Relaxed structures: CeScSi

Biaxial strain was applied to CeScSi in the (001) plane. Positive strain is tensile. The atoms and the rest of the lattice relaxed, so that the only stress is the imposed one.

CeScSi (I4/mmm), spin-polarized, relaxed in HSE06 (doubtful):
{"group": "I4/mmm", "cell": {"a": 4.304, "c": 16.129}, "sites": [["Ce", "4e", 0, 0, 0.1777], ["Sc", "4c", 0, 0.5, 0], ["Si", "4e", 0, 0, 0.3805]]}

CeScSi (I4/mmm), -1% biaxial strain in the (001) plane, spin-polarized, relaxed in PBEsol:
{"group": "I4/mmm", "cell": {"a": 4.133, "c": 15.67}, "sites": [["Ce", "4e", 0, 0, 0.1805], ["Sc", "4c", 0, 0.5, 0], ["Si", "4e", 0, 0, 0.377]]}

CeScSi (I4/mmm), -1% biaxial strain in the (001) plane, spin-polarized, relaxed in HSE06 (doubtful):
{"group": "I4/mmm", "cell": {"a": 4.261, "c": 16.2}, "sites": [["Ce", "4e", 0, 0, 0.1779], ["Sc", "4c", 0, 0.5, 0], ["Si", "4e", 0, 0, 0.3807]]}

CeScSi (I4/mmm), -2% biaxial strain in the (001) plane, spin-polarized, relaxed in PBEsol:
{"group": "I4/mmm", "cell": {"a": 4.091, "c": 15.764}, "sites": [["Ce", "4e", 0, 0, 0.1814], ["Sc", "4c", 0, 0.5, 0], ["Si", "4e", 0, 0, 0.3773]]}

CeScSi (I4/mmm), -2% biaxial strain in the (001) plane, spin-polarized, relaxed in HSE06 (doubtful):
{"group": "I4/mmm", "cell": {"a": 4.218, "c": 16.277}, "sites": [["Ce", "4e", 0, 0, 0.1781], ["Sc", "4c", 0, 0.5, 0], ["Si", "4e", 0, 0, 0.381]]}

CeScSi (I4/mmm), -3% biaxial strain in the (001) plane, spin-polarized, relaxed in PBEsol:
{"group": "I4/mmm", "cell": {"a": 4.049, "c": 15.863}, "sites": [["Ce", "4e", 0, 0, 0.1824], ["Sc", "4c", 0, 0.5, 0], ["Si", "4e", 0, 0, 0.3775]]}

CeScSi (I4/mmm), -3% biaxial strain in the (001) plane, spin-polarized, relaxed in HSE06 (doubtful):
{"group": "I4/mmm", "cell": {"a": 4.175, "c": 16.38}, "sites": [["Ce", "4e", 0, 0, 0.1784], ["Sc", "4c", 0, 0.5, 0], ["Si", "4e", 0, 0, 0.3815]]}

CeScSi (I4/mmm), -3% biaxial strain in the (001) plane, other dimensions held, spin-polarized, relaxed in PBEsol:
{"group": "I4/mmm", "cell": {"a": 4.049, "c": 15.584}, "sites": [["Ce", "4e", 0, 0, 0.1822], ["Sc", "4c", 0, 0.5, 0], ["Si", "4e", 0, 0, 0.3768]]}

CeScSi (I4/mmm), -3% biaxial strain in the (001) plane, other dimensions held, spin-polarized, relaxed in HSE06 (doubtful):
{"group": "I4/mmm", "cell": {"a": 4.175, "c": 16.13}, "sites": [["Ce", "4e", 0, 0, 0.1789], ["Sc", "4c", 0, 0.5, 0], ["Si", "4e", 0, 0, 0.3804]]}
